Relaxed structures: YAlO3

Films of YAlO3 with (11-20) faces were cut to different thicknesses. Each has the bulk's composition, and bare surfaces. Indices refer to the conventional cell of the ordered crystal (R-3c). The in-plane lattice was held at the bulk's, and all atoms relaxed.

The (11-20) surface of YAlO3 (R-3c), 7.9 Å film, relaxed in r2SCAN (VASP):
30
Lattice="5.1921 0.0066 0 -0.1439 7.3887 0 0 0 20.4867" pbc="T T F"
O 4.496 2.665 6.671
O 2.6 6.211 6.671
O 1.024 0.74 7.33
Y 3.62 0.743 7.429
Y 3.548 4.438 7.611
Al 0.805 2.531 7.695
Al 1.099 6.338 7.695
O 0.952 4.435 7.787
O 2.511 2.431 8.556
O 4.585 6.445 8.556
O -0.042 2.44 9.297
O 1.946 6.429 9.297
O 3.548 4.438 9.954
Al 3.584 2.591 10.243
Y 0.952 4.435 10.166
Al 3.512 6.285 10.243
Y 1.024 0.74 10.321
O 3.62 0.743 10.533
O 2.018 2.735 11.19
O -0.114 6.134 11.19
O 4.657 2.751 11.93
O 2.439 6.125 11.93
O 1.024 0.74 12.699
Al 1.171 2.643 12.792
Al 0.734 6.226 12.792
Y 3.62 0.743 12.876
Y 3.548 4.438 13.058
O 0.952 4.435 13.157
O 2.672 2.516 13.815
O 4.424 6.359 13.815

The (11-20) surface of YAlO3 (R-3c), 10.5 Å film, relaxed in r2SCAN (VASP):
40
Lattice="5.1921 0.0066 0 -0.1439 7.3887 0 0 0 23.115" pbc="T T F"
O 4.475 2.661 6.667
O 2.622 6.214 6.667
O 1.024 0.74 7.299
Y 3.62 0.743 7.443
Y 3.548 4.438 7.602
Al 0.792 2.528 7.683
Al 1.112 6.341 7.683
O 0.952 4.435 7.764
O 2.484 2.415 8.584
O 4.613 6.46 8.584
O 5.128 2.434 9.274
O 1.968 6.442 9.274
O 3.548 4.438 9.912
Al 3.553 2.601 10.235
Y 0.952 4.435 10.158
Al 3.543 6.275 10.235
Y 1.024 0.74 10.294
O 3.62 0.743 10.534
O 1.992 2.783 11.261
O -0.088 6.086 11.261
O 4.588 2.787 11.854
O 2.508 6.089 11.854
O 1.024 0.74 12.581
Y 3.62 0.743 12.821
Al 0.957 2.597 12.88
Al 0.947 6.272 12.88
Y 3.548 4.438 12.957
O 0.952 4.435 13.203
O 2.532 2.43 13.841
O 4.564 6.445 13.841
O 5.08 2.418 14.531
O 2.017 6.457 14.531
Al 3.388 2.531 15.432
O 3.548 4.438 15.351
Al 3.708 6.344 15.432
Y 0.952 4.435 15.513
Y 1.024 0.74 15.672
O 3.62 0.743 15.816
O 1.879 2.658 16.448
O 0.026 6.211 16.448
